Computed properties of Pb2BiSbSe5 (Cm)

This crystal was derived from Sn2BiSbSe5 (Cm; itself made from Ge2Sb2Te5 by substitution) by replacing Sn by Pb.

r2SCAN: meta-GGA DFT (our DFT code), gave the structure
HSE06: hybrid DFT (VASP), at the r2SCAN geometry
PBEsol: plane-wave DFT (our DFT code), relaxed for itself

Computing times, on virtual CPUs of a shared AMD EPYC server
Method | k-points | One run
r2SCAN (our DFT code) | 5×5×4 | 2 min on 1 CPU
PBEsol (our DFT code) | 5×5×4 | 78 s on 1 CPU
SCAN (VASP) | 5×5×4 | not given
MS-B86bl (VASP) | 5×5×4 | not given
HSE06 (VASP) | 3×3×2 | not given
HISS (our DFT code) | 3×3×2 | 2.2 min on 1 CPU
One run is the wall time to compute the 9-atom cell from scratch, at fixed geometry with those k-points, plus any analysis of its bands, orbitals and charges, which differs between methods. Semilocal runs correct the energies, forces and stresses of HISS (our DFT code) for a coarse k-mesh, and a single run's time leaves them out.

Spin-orbit coupling is left out of the properties listed below, though the crystal holds Bi, Pb and Sb.

The crystal is monoclinic (Cm). Its primitive cell in POSCAR format:
Pb2BiSbSe5
1.0
6.8591 -2.9882 -0.0577
6.8591 2.9882 -0.0577
-6.9086 0 6.8788
Se Pb Sb Bi
5 2 1 1
Direct
0.3927 0.3927 0.5929
0.176 0.176 0.7757
0.0021 0.0021 0.0198
0.8054 0.8054 0.233
0.5974 0.5974 0.3981
0.4989 0.4989 0.0136
0.2927 0.2927 0.1779
0.9184 0.9184 0.5917
0.1163 0.1163 0.3973

Bi has 6 Se at 2.77 to 3.31 Å; Sb has 6 Se at 2.58 to 3.45 Å; Pb has 6 Se at 2.94 to 3.23 Å.

At 0 K, r2SCAN finds it unstable, with imaginary vibration at the zone centre (down to 76i cm⁻¹).

Property | r2SCAN | HSE06 | PBEsol
Band gap (eV) | 0.75 | 0.94 | 0.14
Formation energy (eV/atom) | −0.451 | n/a | −0.363
Volume per atom (Å³) | 31.07 | n/a | 29.20
Harmonic-mean electron mass (m_e) | 0.190 | n/a | n/a
Harmonic-mean hole mass (m_e) | 0.24 | n/a | n/a
Highest TO phonon at Γ (cm⁻¹) | 198 | n/a | 170

In r2SCAN the gap is indirect; the valence edge is mainly Se p; the conduction edge is mainly Sb p and Bi p.